Relaxed structures: W

Films of W with (110) faces were cut to different thicknesses. Each has the bulk's composition, and bare surfaces. The in-plane lattice was held at the bulk's, and all atoms relaxed.

The (110) surface of W (Im-3m), 4.5 Å film, relaxed in PBE (GPAW):
2
Lattice="2.7563 0 0 -0.9188 2.5986 0 0 0 15.2523" pbc="T T F"
W 0.919 1.299 6.591
W 0 0 8.661

The (110) surface of W (Im-3m), 6.8 Å film, relaxed in PBE (GPAW):
3
Lattice="2.7563 0 0 -0.9188 2.5986 0 0 0 17.5046" pbc="T T F"
W 0.919 1.299 6.574
W 0 0 8.752
W 0.919 1.299 10.93

The (110) surface of W (Im-3m), 9.0 Å film, relaxed in PBE (GPAW):
4
Lattice="2.7563 0 0 -0.9188 2.5986 0 0 0 19.757" pbc="T T F"
W 0.919 1.299 6.574
W 0 0 8.749
W 0.919 1.299 11.008
W 0 0 13.183

The (110) surface of W (Im-3m), 11.3 Å film, relaxed in PBE (GPAW):
5
Lattice="2.7563 0 0 -0.9188 2.5986 0 0 0 22.0093" pbc="T T F"
W 0.919 1.299 6.584
W 0 0 8.751
W 0.919 1.299 11.005
W 0 0 13.259
W 0.919 1.299 15.426
